Ca2Pd2In (Immm)

This crystal was built from Ca2Pd2Ag (Immm) by replacing Ag by In.

How was it computed?
We optimised the atoms and lattice with plane-wave r2SCAN in our DFT code, keeping the symmetry. For comparison we relaxed it with PBEsol (our DFT code).

Computing times, on virtual CPUs of a shared AMD EPYC server
Method | k-points | One run
r2SCAN (our DFT code) | 10×10×10 | 74 s on 1 CPU
PBEsol (our DFT code) | 10×10×10 | 41 s on 1 CPU
SCAN+rVV10 (VASP) | 10×10×10 | not given
r2SCAN+rVV10 (VASP) | 10×10×10 | not given
HSE06 (our DFT code) | 8×8×8 | 47 s on 8 CPUs
One run is the wall time to compute the 5-atom cell from scratch, at fixed geometry with those k-points, plus any analysis of its bands, orbitals and charges, which differs between methods.

The plasma energy is the unscreened one, from the bands' slopes on the Fermi surface, which was sampled on a fine grid of its own, and not on the k-mesh. It is not the plasmon's energy, which is shifted by transitions between bands. Among metals that have been measured, Drude fits to optical data mostly come within 10% of such values for simple and noble metals. They are up to about 40% lower for transition metals and their compounds, and lower still for strongly correlated ones. The mean over directions is a root mean square. The resistivity is only the part that phonons cause in a perfect, ordered crystal, by the Boltzmann equation with harmonic phonons and no thermal expansion. In tests, half of 74 compounds measured 1.1 to 2 times r2SCAN's value, or 1.2 to 2.1 times PBEsol's, in part from their defects. A quarter measured more, carbides often several times as much, and a few about a third less than was computed. The mean over directions is the inverse of the mean conductivity, and is near a polycrystal's value.

Where are the atoms?
data_Ca2Pd2In
_symmetry_space_group_name_H-M 'Immm'
_symmetry_Int_Tables_number 71
_cell_length_a 4.463
_cell_length_b 5.855
_cell_length_c 8.788
_cell_angle_alpha 90
_cell_angle_beta 90
_cell_angle_gamma 90
loop_
_atom_site_label
_atom_site_fract_x
_atom_site_fract_y
_atom_site_fract_z
Ca1 0 0 0.3001
Pd1 0 0.2646 0
In1 0.5 0 0

What does the calculation predict?
Property | r2SCAN | PBEsol
Formation energy (eV/atom) | −0.755 | −0.700
Volume per atom (Å³) | 22.96 | 22.34
Resistivity from phonons at 300 K (mean over directions), in μΩ cm | 14.56 | 12.77
Drude plasma energy (mean over directions), in eV | 5.03 | 5.04

It has no band gap in r2SCAN. It has none in HSE06 either.

What has been measured?
A sample of this composition has been made, with a cell that fits C2/c (Muts et al., 2007).

What is known of its stability?
At 0 K, r2SCAN finds no imaginary vibration in a supercell of 320 atoms.